Relaxed structures: Ti3C2Si

In Ti3C2Si, one Si atom in 8 was replaced by Al or As. All runs used one cell of 48 atoms, in which the atoms and the lattice relaxed.

Al substituting for Si in Ti3C2Si (P63/mmc), 1 in 8, relaxed in PBEsol:
{"group": "P-6m2", "cell": {"a": 6.088, "c": 17.677}, "sites": [["Al", "1b", 0, 0, 0.5], ["C", "2h", "1/3", "2/3", 0.3198], ["C", "2i", "2/3", "1/3", 0.1767], ["C", "6n", 0.1666, 0.3332, 0.1768], ["C", "6n", 0.3345, 0.1672, 0.3207], ["Si", "1a", 0, 0, 0], ["Si", "3j", 0.0007, 0.5003, 0], ["Si", "3k", 0.0095, 0.5047, 0.5], ["Ti", "2g", 0, 0, 0.2485], ["Ti", "2h", "1/3", "2/3", 0.1147], ["Ti", "2i", "2/3", "1/3", 0.3842], ["Ti", "6n", 0.1677, 0.3355, 0.3816], ["Ti", "6n", 0.3333, 0.1667, 0.1145], ["Ti", "6n", 0.5005, 0.001, 0.2484]]}

As substituting for Si in Ti3C2Si (P63/mmc), 1 in 8, relaxed in PBEsol:
{"group": "P-6m2", "cell": {"a": 6.093, "c": 17.561}, "sites": [["As", "1b", 0, 0, 0.5], ["C", "2h", "1/3", "2/3", 0.3223], ["C", "2i", "2/3", "1/3", 0.178], ["C", "6n", 0.1667, 0.3334, 0.178], ["C", "6n", 0.3329, 0.1665, 0.3223], ["Si", "1a", 0, 0, 0], ["Si", "3j", 0.5, 0, 0], ["Si", "3k", 0.501, 0.002, 0.5], ["Ti", "2g", 0, 0, 0.2502], ["Ti", "2h", "1/3", "2/3", 0.1153], ["Ti", "2i", "2/3", "1/3", 0.3851], ["Ti", "6n", 0.167, 0.3341, 0.385], ["Ti", "6n", 0.3333, 0.1667, 0.1153], ["Ti", "6n", 0.5001, 0.0001, 0.2502]]}
